Computed properties of TiAlAs2 (P-4m2)

TiAlAs2 was derived from TiAlN2 (P-4m2; itself made from GaAlN2 by substitution) by replacing N by As.

Method
The geometry is from PBE (VASP, 520 eV cutoff) under symmetry constraints. Values from the machine-learned potential SevenNet-l3i5 follow a separate relaxation.

Computing times, on virtual CPUs of a shared server
Method | k-points | One run
PBE (VASP) | 10×10×7 | 2.4 min on 1 CPU
TPSS (VASP) | 10×10×7 | 6 min on 2 CPUs
SevenNet-l3i5 | n/a | under 1 s on 1 CPU
One run is the wall time to compute the 4-atom cell from scratch, at fixed geometry with those k-points, plus any analysis of its bands, orbitals and charges, which differs between methods.

The plasma energy is the unscreened one, from the bands' slopes on the Fermi surface, which was sampled on a fine grid of its own, and not on the k-mesh. It is not the plasmon's energy, which is shifted by transitions between bands. Among metals that have been measured, Drude fits to optical data mostly come within 10% of such values for simple and noble metals. They are up to about 40% lower for transition metals and their compounds, and lower still for strongly correlated ones. The mean over directions is a root mean square. Bulk TiAlAs2 was computed with parallel spins. At its relaxed geometry under PBE, the lower of two antiparallel starts ends about 25 meV per magnetic atom higher, and no other order was tried.

Structure
The crystal is tetragonal (P-4m2). Its primitive cell in POSCAR format:
TiAlAs2
1.0
4.0385 0 0
0 4.0385 0
0 0 5.9543
As Al Ti
2 1 1
Direct
0.5 0 0.7462
0 0.5 0.2538
0.5 0.5 0.5
0 0 0

Properties
Method | Formation energy (eV/atom) | Spin moment per atom (μB) | Volume per atom (Å³) | Drude plasma energy (mean over directions), in eV
PBE | −0.301 | 0.24 | 24.28 | 2.16
SevenNet-l3i5 | −0.399 | n/a | 24.32 | n/a

It has no band gap in PBE, and the states at the Fermi level are mainly Ti d.

Stability
At 0 K, SevenNet-l3i5 finds no imaginary vibration in a supercell of 32 atoms.